Sc2PdPt3Zn3 (Cm)

This crystal was derived from Sc2Pt4Zn3 (C2/m) by replacing 25% of the Pt by Pd in an ordered pattern.

How was it computed?
We optimised the atoms and lattice with plane-wave r2SCAN in VASP, keeping the symmetry. For comparison we relaxed it with PBEsol (VASP) and the machine-learned potential PET-OMat-S.

Computing times, on virtual CPUs of a shared Intel Xeon server
Method | k-points | One run
r2SCAN (VASP) | 8×8×4 | 3.8 min on 8 CPUs
PBEsol (VASP) | 8×8×4 | 2.8 min on 2 CPUs
PET-OMat-S | n/a | under 1 s on 1 CPU
One run is the wall time to compute the 9-atom cell from scratch, at fixed geometry with those k-points, plus any analysis of its bands, orbitals and charges, which differs between methods.

Optical values are for the mean permittivity over polarisations, from direct transitions, broadened by 0.1 eV or more, and lack excitons, local fields and phonons. They have a k-mesh of their own (12×12×6), which can leave them a few per cent off. Free electrons have Gaussian fillings of 0.2 eV here, and an assumed damping of 0.1 eV. In tests on known metals, the reflectance of orange or red light was typically 5 points off, but up to 30 in coloured ones such as copper and gold. In tests on known crystals, the index and extinction at 193 nm were typically 0.1 off, and at times 0.6.

Where are the atoms?
data_Sc2PdPt3Zn3
_symmetry_space_group_name_H-M 'Cm'
_symmetry_Int_Tables_number 8
_cell_length_a 8.507
_cell_length_b 4.107
_cell_length_c 8.306
_cell_angle_alpha 90
_cell_angle_beta 104.74
_cell_angle_gamma 90
loop_
_atom_site_label
_atom_site_fract_x
_atom_site_fract_y
_atom_site_fract_z
Sc1 0.6799 0 0.2229
Sc2 0.3202 0 0.7783
Zn1 0.0014 0 0.0007
Zn2 0.6499 0 0.5569
Zn3 0.3477 0 0.4416
Pd1 0.975 0 0.6628
Pt1 0.0242 0 0.3386
Pt2 0.6606 0 0.8856
Pt3 0.3412 0 0.1125

What does the calculation predict?
Property | r2SCAN | PBEsol | PET-OMat-S
Formation energy (eV/atom) | −0.883 | −0.826 | −0.828
Volume per atom (Å³) | 15.59 | 15.24 | 15.96
Reflectance at 589 nm (%) | 57.6 | 56.0 | n/a
Refractive index at 589 nm | 2.73 | 2.91 | n/a
Extinction coefficient at 193 nm | 2.14 | 2.19 | n/a
Bulk modulus (GPa) | n/a | n/a | 133

It has no band gap in r2SCAN.

What is known of its stability?
At 0 K, PET-OMat-S finds no imaginary vibration in a supercell of 72 atoms. Its r2SCAN energy of mixing from Sc2Pt4Zn3 and Sc2Pd4Zn3 in the C2/m structure is −7 meV/atom.